Relaxed structures: InGa3S4

In InGa3S4, one Ga atom in 12 (site 2 of 3) was replaced by Al, Si or Zn. All runs used one cell of 32 atoms, in which the atoms and the lattice relaxed.

Al substituting for Ga (site 2 of 3) in InGa3S4 (P3m1), 1 in 12, relaxed in PBE+D3(BJ) (VASP):
{"group": "P3m1", "cell": {"a": 7.301, "c": 15.723}, "sites": [["Al", "1a", 0, 0, 0.165], ["Ga", "1a", 0, 0, 0.3237], ["Ga", "1b", "1/3", "2/3", 0.6612], ["Ga", "3d", 0.0019, 0.501, 0.1753], ["Ga", "3d", 0.3333, 0.1666, 0.6612], ["Ga", "3d", 0.5009, 0.0019, 0.3311], ["In", "1b", "1/3", "2/3", 0.8278], ["In", "3d", 0.3336, 0.1668, 0.8279], ["S", "1a", 0, 0, 0.5937], ["S", "1a", 0, 0, 0.9117], ["S", "1b", "1/3", "2/3", 0.1067], ["S", "1b", "1/3", "2/3", 0.3971], ["S", "3d", 0.0001, 0.5001, 0.9118], ["S", "3d", 0.331, 0.1655, 0.397], ["S", "3d", 0.3344, 0.1672, 0.1065], ["S", "3d", 0.5, 0, 0.5937]]}

Si substituting for Ga (site 2 of 3) in InGa3S4 (P3m1), 1 in 12, spin-polarized, relaxed in PBE+D3(BJ) (VASP):
{"group": "P3m1", "cell": {"a": 7.319, "c": 15.551}, "sites": [["Ga", "1a", 0, 0, 0.3253], ["Ga", "1b", "1/3", "2/3", 0.6612], ["Ga", "3d", 0.0059, 0.5029, 0.3297], ["Ga", "3d", 0.0129, 0.5065, 0.1732], ["Ga", "3d", 0.3329, 0.1665, 0.6606], ["In", "1b", "1/3", "2/3", 0.8302], ["In", "3d", 0.334, 0.167, 0.829], ["S", "1a", 0, 0, 0.5923], ["S", "1a", 0, 0, 0.9135], ["S", "1b", "1/3", "2/3", 0.0985], ["S", "1b", "1/3", "2/3", 0.4014], ["S", "3d", 0.0001, 0.5001, 0.5929], ["S", "3d", 0.3174, 0.1587, 0.1093], ["S", "3d", 0.3306, 0.1653, 0.3935], ["S", "3d", 0.5004, 0.0009, 0.9148], ["Si", "1a", 0, 0, 0.1686]]}

Zn substituting for Ga (site 2 of 3) in InGa3S4 (P3m1), 1 in 12, spin-polarized, relaxed in PBE+D3(BJ) (VASP):
{"group": "P3m1", "cell": {"a": 7.343, "c": 15.419}, "sites": [["Ga", "1a", 0, 0, 0.3249], ["Ga", "1b", "1/3", "2/3", 0.6599], ["Ga", "3d", 0.3334, 0.1667, 0.6603], ["Ga", "3d", 0.5014, 0.0027, 0.3301], ["Ga", "3d", 0.5028, 0.0056, 0.171], ["In", "1b", "1/3", "2/3", 0.8302], ["In", "3d", 0.3335, 0.1667, 0.8304], ["S", "1a", 0, 0, 0.5924], ["S", "1a", 0, 0, 0.9145], ["S", "1b", "1/3", "2/3", 0.1084], ["S", "1b", "1/3", "2/3", 0.3963], ["S", "3d", 0.0002, 0.5001, 0.9147], ["S", "3d", 0.3324, 0.1662, 0.398], ["S", "3d", 0.3368, 0.1684, 0.1058], ["S", "3d", 0.5001, 0.0002, 0.5921], ["Zn", "1a", 0, 0, 0.1661]]}
